Computed properties of NbPtSe2Te2 (P-3m1)

NbPtSe2Te2 was built from HfPtSe2Te2 (P-3m1; itself made from PtSe2 by substitution) by replacing Hf by Nb.

Method
r2SCAN+rVV10: meta-GGA DFT (VASP), gave the structure
HSE06: hybrid DFT (VASP), at the r2SCAN+rVV10 geometry
rev-vdW-DF2: plane-wave DFT (VASP), relaxed for itself
RPA@r2SCAN: random-phase approximation (VASP), at the r2SCAN+rVV10 geometry

Computing times, on virtual CPUs of a shared Intel Xeon server
Method | k-points | One run
r2SCAN+rVV10 (VASP) | 10×10×3 | not given
rev-vdW-DF2 (VASP) | 10×10×3 | not given
v2-sregTM (VASP) | 10×10×3 | not given
HSE06 (VASP) | 10×10×4 | not given
RPA@r2SCAN (VASP) | n/a | not given
PBEsol+DMFT (w2dynamics) | 10×10×4 | 7.3 min on 8 CPUs
One run is the wall time to compute the 6-atom cell from scratch, at fixed geometry with those k-points, plus any analysis of its bands, orbitals and charges, which differs between methods. HSE06 (VASP) takes its exact exchange from every second k-point along each axis. The RPA's time for a cell covers about twenty starts of its program, on the primitive cell and several k-meshes, which count as one run. DMFT's k-points and times are for primitive cells, which can have fewer atoms, and one run covers its bands and all the iterations of its loop.

The RPA's numerical error is about 5 meV per atom in a crystal with a clear gap and 15 in one without, or at times three times that, so it doesn't resolve smaller differences. HSE06 tends to make a metal's bands too wide and its moments too large, so a GGA is often nearer to measurement. The density of states is a broadened average over interpolated bands, and can be 20% or more from the value at the Fermi level itself.

Structure
data_NbPtSe2Te2
_symmetry_space_group_name_H-M 'P-3m1'
_symmetry_Int_Tables_number 164
_cell_length_a 3.714
_cell_length_b 3.714
_cell_length_c 12.287
_cell_angle_alpha 90
_cell_angle_beta 90
_cell_angle_gamma 120
loop_
_atom_site_label
_atom_site_fract_x
_atom_site_fract_y
_atom_site_fract_z
Se1 0.6667 0.3333 0.3933
Te1 0.3333 0.6667 0.1471
Nb1 0 0 0
Pt1 0 0 0.5

Properties
Formation energy (eV/atom): r2SCAN+rVV10 gives −0.475, rev-vdW-DF2 gives −0.392, RPA@r2SCAN gives −0.449
Volume per atom (Å³): r2SCAN+rVV10 gives 24.47, rev-vdW-DF2 gives 23.78
Density of states at E_F (states/eV per atom): r2SCAN+rVV10 gives 0.39, HSE06 gives 0.30, rev-vdW-DF2 gives 0.48

It has no band gap in r2SCAN+rVV10, and the states at the Fermi level are mainly Nb d. It has none in HSE06 either. Dynamical mean-field theory (PBEsol+DMFT in w2dynamics; U = 3 eV and J = 0.48 eV on Nb d; a static U of 3 eV on Se p and 2 eV on Te p) describes the paramagnet at 600 K. Such results depend on U and J, and some true Mott insulators stay metals. The paramagnet is a Fermi liquid. It has a mass enhancement of 1.2 and no large unscreened d moment.